Relaxed structures: MnFeNi2

In MnFeNi2, every Ni atom was replaced by Co or Pt. Each began in the structure of MnFeNi2, and the atoms and the lattice relaxed within its symmetry.

MnFeCo2 (P4/mmm), spin-polarized, relaxed in PBE (VASP):
{"group": "P4/mmm", "cell": {"a": 2.855, "c": 5.718}, "sites": [["Co", "2h", 0.5, 0.5, 0.2436], ["Fe", "1a", 0, 0, 0], ["Mn", "1b", 0, 0, 0.5]]}

MnFePt2 (P4/mmm), spin-polarized, not the ground state, relaxed in PBE (VASP):
{"group": "P4/mmm", "cell": {"a": 2.804, "c": 7.374}, "sites": [["Fe", "1a", 0, 0, 0], ["Mn", "1b", 0, 0, 0.5], ["Pt", "2h", 0.5, 0.5, 0.2448]]}

MnFePt2 (P4/mmm), held on the lattice of MnFeNi2, spin-polarized, relaxed in PBE (VASP):
{"group": "P4/mmm", "cell": {"a": 2.627, "c": 6.866}, "sites": [["Fe", "1a", 0, 0, 0], ["Mn", "1b", 0, 0, 0.5], ["Pt", "2h", 0.5, 0.5, 0.2503]]}
